Relaxed structures: MnFe2PtNi2

One point defect at a time was put into MnFe2PtNi2: Fe-on-Mn antisite; Fe vacancy (next to 4 Fe, 4 Ni and 4 Pt). The perfect cell has 54 atoms. Its lattice was held, and the atoms relaxed.

MnFe2PtNi2 (P4mm), spin-polarized, not the ground state, relaxed in r2SCAN:
{"group": "P4mm", "cell": {"a": 2.698, "c": 10.362}, "sites": [["Fe", "1a", 0, 0, 0.6681], ["Fe", "1a", 0, 0, 0.9821], ["Mn", "1a", 0, 0, 0.3501], ["Ni", "1b", 0.5, 0.5, 0.5165], ["Ni", "1b", 0.5, 0.5, 0.8219], ["Pt", "1b", 0.5, 0.5, 0.1613]]}

A neutral Fe-on-Mn antisite in MnFe2PtNi2 (P4mm), 54-atom cell, spin-polarized, not the ground state, relaxed in r2SCAN:
{"group": "P4mm", "cell": {"a": 8.094, "c": 10.362}, "sites": [["Fe", "1a", 0, 0, 0.0174], ["Fe", "1a", 0, 0, 0.33], ["Fe", "1a", 0, 0, 0.651], ["Fe", "4d", 0.3311, 0.3311, 0.3326], ["Fe", "4d", 0.3337, 0.3337, 0.0182], ["Fe", "4e", 0, 0.3317, 0.3323], ["Fe", "4e", 0, 0.333, 0.0169], ["Mn", "4d", 0.3339, 0.3339, 0.6491], ["Mn", "4e", 0, 0.3327, 0.6503], ["Ni", "1b", 0.5, 0.5, 0.1808], ["Ni", "1b", 0.5, 0.5, 0.481], ["Ni", "4d", 0.1642, 0.1642, 0.4866], ["Ni", "4d", 0.1663, 0.1663, 0.1768], ["Ni", "4f", 0.1659, 0.5, 0.484], ["Ni", "4f", 0.1663, 0.5, 0.1782], ["Pt", "1b", 0.5, 0.5, 0.8388], ["Pt", "4d", 0.1663, 0.1663, 0.8371], ["Pt", "4f", 0.1669, 0.5, 0.8381]]}

A neutral Fe-on-Mn antisite in MnFe2PtNi2 (P4mm), 54-atom cell, spin-polarized, not the ground state, relaxed in PBEsol:
{"group": "P4mm", "cell": {"a": 7.868, "c": 10.474}, "sites": [["Fe", "1a", 0, 0, 0.0179], ["Fe", "1a", 0, 0, 0.3312], ["Fe", "1a", 0, 0, 0.6504], ["Fe", "4d", 0.3331, 0.3331, 0.3331], ["Fe", "4d", 0.3336, 0.3336, 0.0167], ["Fe", "4e", 0, 0.3335, 0.3326], ["Fe", "4e", 0, 0.334, 0.0169], ["Mn", "4d", 0.333, 0.333, 0.6497], ["Mn", "4e", 0, 0.3287, 0.6505], ["Ni", "1b", 0.5, 0.5, 0.1759], ["Ni", "1b", 0.5, 0.5, 0.4892], ["Ni", "4d", 0.1656, 0.1656, 0.4886], ["Ni", "4d", 0.1669, 0.1669, 0.1753], ["Ni", "4f", 0.1659, 0.5, 0.4898], ["Ni", "4f", 0.1671, 0.5, 0.1755], ["Pt", "1b", 0.5, 0.5, 0.8355], ["Pt", "4d", 0.1663, 0.1663, 0.8366], ["Pt", "4f", 0.1666, 0.5, 0.8347]]}

A neutral Fe vacancy (next to 4 Fe, 4 Ni and 4 Pt) in MnFe2PtNi2 (P4mm), 54-atom cell, spin-polarized, not the ground state, relaxed in r2SCAN:
{"group": "P4mm", "cell": {"a": 8.094, "c": 10.362}, "sites": [["Fe", "1a", 0, 0, 0.3316], ["Fe", "4d", 0.3298, 0.3298, 0.0173], ["Fe", "4d", 0.3378, 0.3378, 0.33], ["Fe", "4e", 0, 0.3202, 0.0192], ["Fe", "4e", 0, 0.3375, 0.3316], ["Mn", "1a", 0, 0, 0.6462], ["Mn", "4d", 0.3326, 0.3326, 0.6537], ["Mn", "4e", 0, 0.3338, 0.6487], ["Ni", "1b", 0.5, 0.5, 0.1689], ["Ni", "1b", 0.5, 0.5, 0.4903], ["Ni", "4d", 0.1675, 0.1675, 0.1823], ["Ni", "4d", 0.1676, 0.1676, 0.4806], ["Ni", "4f", 0.164, 0.5, 0.1721], ["Ni", "4f", 0.1677, 0.5, 0.4844], ["Pt", "1b", 0.5, 0.5, 0.8425], ["Pt", "4d", 0.1643, 0.1643, 0.8382], ["Pt", "4f", 0.1649, 0.5, 0.8428]]}

A neutral Fe vacancy (next to 4 Fe, 4 Ni and 4 Pt) in MnFe2PtNi2 (P4mm), 54-atom cell, spin-polarized, not the ground state, relaxed in PBEsol:
{"group": "P4mm", "cell": {"a": 7.868, "c": 10.474}, "sites": [["Fe", "1a", 0, 0, 0.3318], ["Fe", "4d", 0.3307, 0.3307, 0.3305], ["Fe", "4d", 0.3326, 0.3326, 0.0175], ["Fe", "4e", 0, 0.3287, 0.0173], ["Fe", "4e", 0, 0.332, 0.3325], ["Mn", "1a", 0, 0, 0.6524], ["Mn", "4d", 0.333, 0.333, 0.6517], ["Mn", "4e", 0, 0.3334, 0.65], ["Ni", "1b", 0.5, 0.5, 0.1759], ["Ni", "1b", 0.5, 0.5, 0.4871], ["Ni", "4d", 0.1646, 0.1646, 0.1729], ["Ni", "4d", 0.1666, 0.1666, 0.4897], ["Ni", "4f", 0.165, 0.5, 0.1741], ["Ni", "4f", 0.167, 0.5, 0.4885], ["Pt", "1b", 0.5, 0.5, 0.8382], ["Pt", "4d", 0.1653, 0.1653, 0.8376], ["Pt", "4f", 0.1663, 0.5, 0.8372]]}
